LiAlTiSe4 (I-4)

This crystal was built from AgAlSnSe4 (I-4) by replacing Sn by Ti, then replacing Ag by Li.

Method
HSE06: hybrid DFT (VASP), gave the structure
r2SCAN: meta-GGA DFT (VASP), relaxed for itself
SevenNet-l3i5+D3(BJ): machine-learned potential, relaxed for itself
SCAN: meta-GGA DFT (VASP), relaxed for itself

Computing times, on virtual CPUs of a shared AMD EPYC server
Method | k-points | One run
HSE06 (VASP) | 2×2×2 | not given
r2SCAN (VASP) | 6×6×6 | not given
SCAN (VASP) | 6×6×6 | not given
CAM-B3LYP (VASP) | 3×3×3 | not given
SevenNet-l3i5+D3(BJ) | n/a | under 1 s on 1 CPU
PBEsol+DMFT (w2dynamics) | 6×6×6 | 5.9 min on 8 CPUs
One run is the wall time to compute the 7-atom cell from scratch, at fixed geometry with those k-points, plus any analysis of its bands, orbitals and charges, which differs between methods. Semilocal runs correct the energies, forces and stresses of HSE06 (VASP) for a coarse k-mesh, and a single run's time leaves them out. DMFT's k-points and times are for primitive cells, which can have fewer atoms, and one run covers its bands and all the iterations of its loop.

Optical values are for the mean permittivity over polarisations, from direct transitions, broadened by 0.1 eV or more, and lack excitons, local fields and phonons. They have a k-mesh of their own (10×10×10), which can leave them a few per cent off. For HSE06 they come from its own bands, often on a coarser mesh. The onset of absorption is not the band gap. In tests on known crystals, it was typically 23% too low in PBEsol and 8% too low in r2SCAN, but 9% too high with the hybrid HSE06. In tests on transparent crystals, the index at 589 nm was typically 11% too high in PBEsol and 6% too high in r2SCAN, and 3 or 4% off with the hybrid HSE06. The HSE06 k-mesh is coarse, which can put its gap about 0.1 eV off.

Structure
Tetragonal, I-4 (No. 82), with a = 5.882 Å, c = 10.559 Å
Al 2d (1/2, 0, 1/4)
Se 8g (0.272, 0.257, 0.1285)
Li 2a (0, 0, 0)
Ti 2b (0, 0, 1/2)

Li has 4 Se at 2.58 Å; Ti has 4 Se at 2.39 Å; Al has 4 Se at 2.39 Å.

Properties
Property | HSE06 | r2SCAN | SevenNet-l3i5+D3(BJ) | SCAN
Band gap (eV) | 2.48 | 1.79 | n/a | 1.79
Formation energy (eV/atom) | −1.125 | −1.159 | −0.947 | −1.129
Volume per atom (Å³) | 26.09 | 26.10 | 24.53 | 25.92
Onset of strong absorption (10 per μm), in eV | 2.98 | 2.26 | n/a | n/a
Reflectance at 589 nm (%) | 19.9 | 28.2 | n/a | n/a
Refractive index at 589 nm | 2.61 | 3.25 | n/a | n/a

In HSE06 the gap is indirect; the valence edge is mainly Se p; the conduction edge is mainly Ti d. CAM-B3LYP typically makes a semiconductor's gap 2.5 eV too wide. The hybrid CAM-B3LYP in the program VASP disagrees on the band gap, giving 5.32 eV. Dynamical mean-field theory (PBEsol+DMFT in w2dynamics; U = 3.7 eV and J = 0.57 eV on Ti d; a static U of 3 eV on Se p) describes the paramagnet at 600 K. Such results depend on U and J, and a gap is typically 0.6 eV off. The paramagnet is an insulator, whose states are 7% Ti d just below the gap and 78% just above. It has a gap of about 1.7 eV and no large unscreened d moment.

Stability
At 0 K, PBEsol in the program VASP finds no imaginary vibration at the zone centre.